Relaxed structures: Mg5Se2Te3

Shear strain was applied to Mg5Se2Te3 between [100] and [010]. The strain is the decrease of the right angle between them, in hundredths of a radian. Indices refer to the conventional cell of the ordered crystal (C2/m). On the cubic axes of the simpler crystal in which Se and Te aren't told apart, [010] is of the type <100> and [100] is of the type <210>. Only the atoms relaxed in the strained cells.

Mg5Se2Te3 (C2/m), relaxed in PBE (VASP):
{"group": "C2/m", "cell": {"a": 12.914, "b": 5.81, "c": 9.148, "beta": 134.79}, "sites": [["Mg", "2b", 0, 0.5, 0], ["Mg", "4i", 0.1162, 0, 0.4113], ["Mg", "4i", 0.1777, 0.5, 0.7668], ["Se", "4i", 0.1019, 0.5, 0.4008], ["Te", "2a", 0, 0, 0], ["Te", "4i", 0.1969, 0, 0.7989]]}

Mg5Se2Te3 (C2/m), +1.12% shear strain between [100] and [010], relaxed in PBE (VASP):
{"group": "P-1", "cell": {"a": 5.81, "b": 7.051, "c": 7.112, "alpha": 80.47, "beta": 65.89, "gamma": 66.31}, "sites": [["Mg", "1d", 0.5, 0, 0], ["Mg", "2i", 0.1179, 0.179, 0.5887], ["Mg", "2i", 0.322, 0.5887, 0.7668], ["Se", "2i", 0.3983, 0.803, 0.4008], ["Te", "1a", 0, 0, 0], ["Te", "2i", 0.1971, 0.4051, 0.2011]]}

Mg5Se2Te3 (C2/m), +2.25% shear strain between [100] and [010], relaxed in PBE (VASP):
{"group": "P-1", "cell": {"a": 5.81, "b": 7.021, "c": 7.112, "alpha": 80.67, "beta": 65.89, "gamma": 66.86}, "sites": [["Mg", "1d", 0.5, 0, 0], ["Mg", "2i", 0.1202, 0.1789, 0.5887], ["Mg", "2i", 0.3217, 0.5887, 0.7668], ["Se", "2i", 0.3985, 0.803, 0.4008], ["Te", "1a", 0, 0, 0], ["Te", "2i", 0.1974, 0.4051, 0.2011]]}

Mg5Se2Te3 (C2/m), +3.38% shear strain between [100] and [010], relaxed in PBE (VASP):
{"group": "P-1", "cell": {"a": 5.81, "b": 6.991, "c": 7.112, "alpha": 80.88, "beta": 65.89, "gamma": 67.4}, "sites": [["Mg", "1d", 0.5, 0, 0], ["Mg", "2i", 0.1222, 0.1789, 0.5886], ["Mg", "2i", 0.3214, 0.5887, 0.7669], ["Se", "2i", 0.3988, 0.8028, 0.4008], ["Te", "1a", 0, 0, 0], ["Te", "2i", 0.1976, 0.4051, 0.2012]]}
